Relaxed structures: AgCuF6

Biaxial strain was applied to AgCuF6 in the (11-20) plane. Positive strain is tensile. The atoms and the rest of the lattice relaxed, so that the only stress is the imposed one.

AgCuF6 (R-3), spin-polarized, relaxed in HSE06:
{"group": "R-3", "cell": {"a": 5.132, "c": 13.568}, "sites": [["Ag", "3a", 0, 0, 0], ["Cu", "3b", 0, 0, 0.5], ["F", "18f", 0.017, 0.3884, 0.2463]]}

AgCuF6 (R-3), spin-polarized, relaxed in r2SCAN+D4:
{"group": "R-3", "cell": {"a": 4.966, "c": 13.701}, "sites": [["Ag", "3a", 0, 0, 0], ["Cu", "3b", 0, 0, 0.5], ["F", "18f", 0.0151, 0.7001, 0.5793]]}

AgCuF6 (R-3), spin-polarized, relaxed in HISS:
{"group": "R-3", "cell": {"a": 5.115, "c": 13.481}, "sites": [["Ag", "3a", 0, 0, 0], ["Cu", "3b", 0, 0, 0.5], ["F", "18f", 0.0168, 0.3926, 0.2464]]}

AgCuF6 (R-3), -1.2% biaxial strain in the (11-20) plane, spin-polarized, relaxed in HSE06:
{"group": "P-1", "cell": {"a": 5.085, "b": 5.099, "c": 5.342, "alpha": 61.89, "beta": 61.7, "gamma": 60.82}, "sites": [["Ag", "1a", 0, 0, 0], ["Cu", "1h", 0.5, 0.5, 0.5], ["F", "2i", 0.1348, 0.3894, 0.7398], ["F", "2i", 0.267, 0.8608, 0.2598], ["F", "2i", 0.3878, 0.7378, 0.7389]]}

AgCuF6 (R-3), -1.2% biaxial strain in the (11-20) plane, spin-polarized, relaxed in PBEsol:
{"group": "P-1", "cell": {"a": 5.196, "b": 5.207, "c": 5.367, "alpha": 61.37, "beta": 61.19, "gamma": 60.82}, "sites": [["Ag", "1a", 0, 0, 0], ["Cu", "1h", 0.5, 0.5, 0.5], ["F", "2i", 0.1508, 0.3708, 0.7409], ["F", "2i", 0.2663, 0.8432, 0.2574], ["F", "2i", 0.3677, 0.7412, 0.7381]]}

AgCuF6 (R-3), -1.2% biaxial strain in the (11-20) plane, spin-polarized, relaxed in r2SCAN:
{"group": "P-1", "cell": {"a": 4.979, "b": 4.997, "c": 5.341, "alpha": 62.57, "beta": 62.32, "gamma": 60.92}, "sites": [["Ag", "1a", 0, 0, 0], ["Cu", "1h", 0.5, 0.5, 0.5], ["F", "2i", 0.1209, 0.4044, 0.739], ["F", "2i", 0.2681, 0.8734, 0.2611], ["F", "2i", 0.4029, 0.7371, 0.7382]]}

AgCuF6 (R-3), -1.2% biaxial strain in the (11-20) plane, spin-polarized, relaxed in r2SCAN+D4:
{"group": "P-1", "cell": {"a": 4.918, "b": 4.939, "c": 5.329, "alpha": 62.9, "beta": 62.61, "gamma": 60.98}, "sites": [["Ag", "1a", 0, 0, 0], ["Cu", "1h", 0.5, 0.5, 0.5], ["F", "2i", 0.1141, 0.4115, 0.739], ["F", "2i", 0.2685, 0.8797, 0.2615], ["F", "2i", 0.41, 0.737, 0.7381]]}

AgCuF6 (R-3), -1.2% biaxial strain in the (11-20) plane, spin-polarized, relaxed in HISS:
{"group": "P-1", "cell": {"a": 5.066, "b": 5.079, "c": 5.312, "alpha": 61.82, "beta": 61.64, "gamma": 60.78}, "sites": [["Ag", "1a", 0, 0, 0], ["Cu", "1h", 0.5, 0.5, 0.5], ["F", "2i", 0.1382, 0.3859, 0.7398], ["F", "2i", 0.2667, 0.8573, 0.2597], ["F", "2i", 0.384, 0.7379, 0.739]]}

AgCuF6 (R-3), +1.2% biaxial strain in the (11-20) plane, spin-polarized, relaxed in HSE06:
{"group": "P-1", "cell": {"a": 5.112, "b": 5.169, "c": 5.444, "alpha": 62.01, "beta": 62.21, "gamma": 60.48}, "sites": [["Ag", "1a", 0, 0, 0], ["Cu", "1h", 0.5, 0.5, 0.5], ["F", "2i", 0.1503, 0.7373, 0.7382], ["F", "2i", 0.2589, 0.6233, 0.2632], ["F", "2i", 0.3766, 0.149, 0.7398]]}

AgCuF6 (R-3), +1.2% biaxial strain in the (11-20) plane, spin-polarized, relaxed in PBEsol:
{"group": "P-1", "cell": {"a": 5.218, "b": 5.28, "c": 5.468, "alpha": 61.49, "beta": 61.71, "gamma": 60.48}, "sites": [["Ag", "1a", 0, 0, 0], ["Cu", "1h", 0.5, 0.5, 0.5], ["F", "2i", 0.1713, 0.7393, 0.739], ["F", "2i", 0.2555, 0.6443, 0.2645], ["F", "2i", 0.355, 0.168, 0.7428]]}

AgCuF6 (R-3), +1.2% biaxial strain in the (11-20) plane, spin-polarized, relaxed in r2SCAN:
{"group": "P-1", "cell": {"a": 4.997, "b": 5.057, "c": 5.439, "alpha": 62.71, "beta": 62.95, "gamma": 60.56}, "sites": [["Ag", "1a", 0, 0, 0], ["Cu", "1h", 0.5, 0.5, 0.5], ["F", "2i", 0.1353, 0.7365, 0.737], ["F", "2i", 0.2594, 0.6066, 0.2636], ["F", "2i", 0.3933, 0.1342, 0.7382]]}

AgCuF6 (R-3), +1.2% biaxial strain in the (11-20) plane, spin-polarized, relaxed in r2SCAN+D4:
{"group": "P-1", "cell": {"a": 4.93, "b": 4.993, "c": 5.425, "alpha": 63.03, "beta": 63.29, "gamma": 60.6}, "sites": [["Ag", "1a", 0, 0, 0], ["Cu", "1h", 0.5, 0.5, 0.5], ["F", "2i", 0.1274, 0.7361, 0.737], ["F", "2i", 0.2597, 0.5985, 0.2633], ["F", "2i", 0.4016, 0.1264, 0.7379]]}

AgCuF6 (R-3), +1.2% biaxial strain in the (11-20) plane, spin-polarized, relaxed in HISS:
{"group": "P-1", "cell": {"a": 5.102, "b": 5.153, "c": 5.417, "alpha": 61.9, "beta": 62.08, "gamma": 60.43}, "sites": [["Ag", "1a", 0, 0, 0], ["Cu", "1h", 0.5, 0.5, 0.5], ["F", "2i", 0.1551, 0.7375, 0.7385], ["F", "2i", 0.2588, 0.6285, 0.2634], ["F", "2i", 0.3714, 0.1536, 0.74]]}

AgCuF6 (R-3), +2.4% biaxial strain in the (11-20) plane, spin-polarized, relaxed in HSE06:
{"group": "P-1", "cell": {"a": 5.094, "b": 5.209, "c": 5.485, "alpha": 62.3, "beta": 62.68, "gamma": 60.9}, "sites": [["Ag", "1a", 0, 0, 0], ["Cu", "1h", 0.5, 0.5, 0.5], ["F", "2i", 0.1591, 0.7378, 0.738], ["F", "2i", 0.2534, 0.6294, 0.2661], ["F", "2i", 0.371, 0.1558, 0.741]]}

AgCuF6 (R-3), +2.4% biaxial strain in the (11-20) plane, spin-polarized, relaxed in PBEsol:
{"group": "P-1", "cell": {"a": 5.192, "b": 5.318, "c": 5.505, "alpha": 61.82, "beta": 62.25, "gamma": 60.95}, "sites": [["Ag", "1a", 0, 0, 0], ["Cu", "1h", 0.5, 0.5, 0.5], ["F", "2i", 0.1829, 0.7405, 0.739], ["F", "2i", 0.2477, 0.6499, 0.2706], ["F", "2i", 0.3493, 0.1758, 0.7468]]}

AgCuF6 (R-3), +2.4% biaxial strain in the (11-20) plane, spin-polarized, relaxed in r2SCAN:
{"group": "P-1", "cell": {"a": 4.971, "b": 5.091, "c": 5.475, "alpha": 63.07, "beta": 63.54, "gamma": 61.08}, "sites": [["Ag", "1a", 0, 0, 0], ["Cu", "1h", 0.5, 0.5, 0.5], ["F", "2i", 0.1431, 0.7372, 0.7365], ["F", "2i", 0.2543, 0.6116, 0.2659], ["F", "2i", 0.3885, 0.1405, 0.7391]]}

AgCuF6 (R-3), +2.4% biaxial strain in the (11-20) plane, spin-polarized, relaxed in r2SCAN+D4:
{"group": "P-1", "cell": {"a": 4.898, "b": 5.024, "c": 5.457, "alpha": 63.44, "beta": 63.97, "gamma": 61.18}, "sites": [["Ag", "1a", 0, 0, 0], ["Cu", "1h", 0.5, 0.5, 0.5], ["F", "2i", 0.1344, 0.737, 0.7359], ["F", "2i", 0.2548, 0.6024, 0.2651], ["F", "2i", 0.3974, 0.1323, 0.7386]]}

AgCuF6 (R-3), +2.4% biaxial strain in the (11-20) plane, spin-polarized, relaxed in HISS:
{"group": "P-1", "cell": {"a": 5.09, "b": 5.195, "c": 5.459, "alpha": 62.18, "beta": 62.53, "gamma": 60.82}, "sites": [["Ag", "1a", 0, 0, 0], ["Cu", "1h", 0.5, 0.5, 0.5], ["F", "2i", 0.1649, 0.7383, 0.7381], ["F", "2i", 0.2533, 0.6356, 0.2663], ["F", "2i", 0.3647, 0.1613, 0.7415]]}

AgCuF6 (R-3), +2.4% biaxial strain in the (11-20) plane, other dimensions held, spin-polarized, relaxed in HSE06:
{"group": "P-1", "cell": {"a": 5.133, "b": 5.225, "c": 5.508, "alpha": 62.04, "beta": 62.23, "gamma": 60.58}, "sites": [["Ag", "1a", 0, 0, 0], ["Cu", "1h", 0.5, 0.5, 0.5], ["F", "2i", 0.1606, 0.7368, 0.7389], ["F", "2i", 0.2546, 0.6324, 0.2668], ["F", "2i", 0.3691, 0.157, 0.7401]]}

AgCuF6 (R-3), +2.4% biaxial strain in the (11-20) plane, other dimensions held, spin-polarized, relaxed in PBEsol:
{"group": "P-1", "cell": {"a": 5.242, "b": 5.337, "c": 5.532, "alpha": 61.53, "beta": 61.72, "gamma": 60.58}, "sites": [["Ag", "1a", 0, 0, 0], ["Cu", "1h", 0.5, 0.5, 0.5], ["F", "2i", 0.1857, 0.7383, 0.7406], ["F", "2i", 0.2495, 0.6568, 0.2696], ["F", "2i", 0.3449, 0.1786, 0.7442]]}

AgCuF6 (R-3), +2.4% biaxial strain in the (11-20) plane, other dimensions held, spin-polarized, relaxed in r2SCAN:
{"group": "P-1", "cell": {"a": 5.025, "b": 5.116, "c": 5.508, "alpha": 62.68, "beta": 62.86, "gamma": 60.58}, "sites": [["Ag", "1a", 0, 0, 0], ["Cu", "1h", 0.5, 0.5, 0.5], ["F", "2i", 0.1449, 0.7366, 0.7382], ["F", "2i", 0.2555, 0.6171, 0.2663], ["F", "2i", 0.3853, 0.1428, 0.7376]]}

AgCuF6 (R-3), +2.4% biaxial strain in the (11-20) plane, other dimensions held, spin-polarized, relaxed in r2SCAN+D4:
{"group": "P-1", "cell": {"a": 4.963, "b": 5.053, "c": 5.496, "alpha": 62.98, "beta": 63.16, "gamma": 60.58}, "sites": [["Ag", "1a", 0, 0, 0], ["Cu", "1h", 0.5, 0.5, 0.5], ["F", "2i", 0.1364, 0.7364, 0.738], ["F", "2i", 0.2565, 0.6087, 0.2658], ["F", "2i", 0.3938, 0.1348, 0.7369]]}

AgCuF6 (R-3), +2.4% biaxial strain in the (11-20) plane, other dimensions held, spin-polarized, relaxed in HISS:
{"group": "P-1", "cell": {"a": 5.114, "b": 5.206, "c": 5.477, "alpha": 61.98, "beta": 62.17, "gamma": 60.58}, "sites": [["Ag", "1a", 0, 0, 0], ["Cu", "1h", 0.5, 0.5, 0.5], ["F", "2i", 0.1656, 0.7372, 0.7397], ["F", "2i", 0.2536, 0.6384, 0.2668], ["F", "2i", 0.364, 0.1621, 0.74]]}
